Mg4Rh2Ag3 (P-3m1)

The starting structure is a calculated one from the Alexandria database (agm005635221).

The geometry is from r2SCAN (VASP, 450 eV cutoff) under symmetry constraints. Values from PBEsol (VASP) and the machine-learned potential PET-MAD-S 1.6 follow a separate relaxation.

Computing times, on virtual CPUs of a shared Intel Xeon server
Method | k-points | One run
r2SCAN (VASP) | 8×8×4 | not given
PBEsol (VASP) | 8×8×4 | not given
mBEEF (VASP) | 8×8×4 | not given
PET-MAD-S 1.6 | n/a | under 1 s on 1 CPU
PBEsol+DMFT (w2dynamics) | 8×8×4 | 7.3 min on 8 CPUs
One run is the wall time to compute the 9-atom cell from scratch, at fixed geometry with those k-points, plus any analysis of its bands, orbitals and charges, which differs between methods. DMFT's k-points and times are for primitive cells, which can have fewer atoms, and one run covers its bands and all the iterations of its loop.

The density of states is a broadened average over interpolated bands, and can be 20% or more from the value at the Fermi level itself.

{"space_group": "P-3m1 (No. 164)", "abc_angstrom": [4.455, 4.455, 8.502], "angles": [90, 90, 120], "sites": [["Mg", "2c", 0, 0, 0.3211], ["Mg", "2d", 0.3333, 0.6667, 0.1113], ["Rh", "2d", 0.6667, 0.3333, 0.2145], ["Ag", "1a", 0, 0, 0], ["Ag", "2d", 0.3333, 0.6667, 0.4388]]}

At 0 K, PBEsol finds no imaginary vibration at the zone centre.

Property | r2SCAN | PBEsol | PET-MAD-S 1.6
Formation energy (eV/atom) | −0.298 | −0.281 | −0.306
Volume per atom (Å³) | 16.24 | 16.03 | 16.18
Bulk modulus (GPa) | n/a | 100 | 94
Density of states at E_F (states/eV per atom) | 0.30 | 0.32 | n/a
Shear modulus (GPa) | n/a | 40 | 35
Debye temperature from elasticity (K) | n/a | 310 | 292
Highest phonon at Γ (cm⁻¹) | n/a | 299 | 305

It has no band gap in r2SCAN. Dynamical mean-field theory (PBEsol+DMFT in w2dynamics; U = 4.5 eV and J = 0.67 eV on Rh d) describes the paramagnet at 600 K. Such results depend on U and J. The paramagnet is a Fermi liquid. It has a mass enhancement of 1.0 and no large unscreened d moment.